Computed properties of SrCoSO2 (P4/mmm)

The starting structure is that of SrCoO3 (Pm-3m), with 1/3 of the O replaced by S in one ordered arrangement.

Structure relaxed by PBE in the program GPAW. Relaxed separately: the machine-learned potential PET-OMat-S.

Computing times, on virtual CPUs of a shared server
Method | k-points | One run
PBE (GPAW) | 8×8×3 | 1.9 min on 8 CPUs
PET-OMat-S | n/a | under 1 s on 1 CPU
One run is the wall time to compute the 10-atom cell from scratch, at fixed geometry with those k-points, plus any analysis of its bands, orbitals and charges, which differs between methods.

A machine-learned potential finds that this structure, once disturbed, distorts and gains at least 323 meV per atom. The density of states is a broadened average over interpolated bands, and can be 20% or more from the value at the Fermi level itself. The formation energy's elemental references include the S8 molecule. Bulk SrCoSO2 was computed with one antiparallel order, which can lower its symmetry. At its relaxed geometry under PBE, the parallel order ends about 30 meV per magnetic atom higher, and no other order was tried.

The crystal is tetragonal, P4/mmm (No. 123), with a = 3.943 Å, c = 4.708 Å. Its sites are O 2f (0, 1/2, 0); S 1b (0, 0, 1/2); Co 1a (0, 0, 0); Sr 1d (1/2, 1/2, 1/2).

Property | Method and value
Formation energy (eV/atom) | PBE gives −1.141
Volume per atom (Å³) | PBE gives 14.64, PET-OMat-S gives 15.07
Density of states within 0.4 eV of E_F (states/eV per atom) | PBE gives 0.73

It has no band gap in PBE, and the states at the Fermi level are mainly Co d and O p.

At 0 K, PET-OMat-S finds it unstable, with imaginary vibration at the zone centre (down to 143i cm⁻¹).